Relaxed structures: Pd5Ag2Cu2Sn3

In Pd5Ag2Cu2Sn3, a fraction x of the Cu atoms was replaced by Au. Every composition used one cell of 12 atoms with 2 of these sites, and the atoms and the lattice relaxed.

Pd5Ag2CuAuSn3 (Cm), relaxed in PBEsol:
{"group": "Cm", "cell": {"a": 14.469, "b": 3.991, "c": 8.319, "beta": 124.99}, "sites": [["Ag", "2a", 0.0033, 0, 0.4985], ["Ag", "2a", 0.0123, 0.5, 0.7538], ["Au", "2a", 0.3455, 0.5, 0.5865], ["Cu", "2a", 0.1624, 0, 0.9036], ["Pd", "2a", 0.1528, 0.5, 0.1576], ["Pd", "2a", 0.1763, 0, 0.4305], ["Pd", "2a", 0.3125, 0.5, 0.0607], ["Pd", "2a", 0.346, 0, 0.8468], ["Pd", "2a", 0.4957, 0, 0.2644], ["Sn", "2a", 0.1794, 0.5, 0.6624], ["Sn", "2a", 0.3152, 0, 0.2945], ["Sn", "2a", 0.4986, 0.5, 0.0407]]}

Pd5Ag2Au2Sn3 (Imm2), relaxed in PBEsol:
{"group": "Imm2", "cell": {"a": 3.995, "b": 12.075, "c": 8.376}, "sites": [["Ag", "2a", 0, 0, 0.4921], ["Ag", "2b", 0, 0.5, 0.2436], ["Au", "4d", 0, 0.1601, 0.7378], ["Pd", "2b", 0, 0.5, 0.7681], ["Pd", "4d", 0, 0.1761, 0.2536], ["Pd", "4d", 0, 0.3482, 0.5012], ["Sn", "2a", 0, 0, 0.0447], ["Sn", "4d", 0, 0.3183, 0.9831]]}
